Computed properties of Hf3ZrO2Te2 (P3m1)

This crystal was modelled from Hf3ZrC2Te2 (P3m1) by replacing C by O.

Structure relaxed by r2SCAN in our DFT code. Also run on that structure: RPA@r2SCAN (VASP). Relaxed separately: the hybrid HSE06 (our DFT code) and PBEsol (our DFT code).

Computing times, on virtual CPUs of a shared AMD EPYC server
Method | k-points | One run
r2SCAN (our DFT code) | 13×13×3 | 94 s on 1 CPU
PBEsol (our DFT code) | 13×13×3 | 62 s on 1 CPU
rSCAN (VASP) | 13×13×3 | not given
MS-B86bl (VASP) | 13×13×3 | not given
HSE06 (our DFT code) | 11×11×3 | 60 s on 8 CPUs
RPA@r2SCAN (VASP) | n/a | not given
One run is the wall time to compute the 8-atom cell from scratch, at fixed geometry with those k-points, plus any analysis of its bands, orbitals and charges, which differs between methods. The RPA's time for a cell covers about twenty starts of its program, on the primitive cell and several k-meshes, which count as one run.

The RPA's numerical error is about 5 meV per atom in a crystal with a clear gap and 15 in one without, or at times three times that, so it doesn't resolve smaller differences. HSE06 tends to make a metal's bands too wide and its moments too large, so a GGA is often nearer to measurement. The density of states is a broadened average over interpolated bands, and can be 20% or more from the value at the Fermi level itself.

Trigonal, P3m1 (No. 156), with a = 3.553 Å, c = 12.924 Å
O 1c (2/3, 1/3, 0.4121), 1c (2/3, 1/3, 0.9173)
Zr 1b (1/3, 2/3, 0.8267)
Te 1a (0, 0, 0.6593), 1b (1/3, 2/3, 0.1613)
Hf 1a (0, 0, 0.9959), 1a (0, 0, 0.3268), 1b (1/3, 2/3, 0.4962)

At 0 K, PBEsol finds no imaginary vibration at the zone centre, though the machine-learned potential MACE-MPA-0 finds it unstable, with imaginary vibration in a supercell of 32 atoms (down to 52i cm⁻¹).

Property | r2SCAN | HSE06 | PBEsol | RPA@r2SCAN
Formation energy (eV/atom) | −1.350 | −1.277 | −1.365 | −1.341
Volume per atom (Å³) | 17.66 | 17.46 | 17.12 | n/a
Bulk modulus (GPa) | 127 | n/a | 133 | n/a
Density of states at E_F (states/eV per atom) | 0.55 | 0.45 | 0.55 | n/a
Shear modulus (GPa) | 39 | n/a | 52 | n/a
Debye temperature from elasticity (K) | 246 | n/a | 280 | n/a

It has no band gap in r2SCAN. It has none in HSE06 either.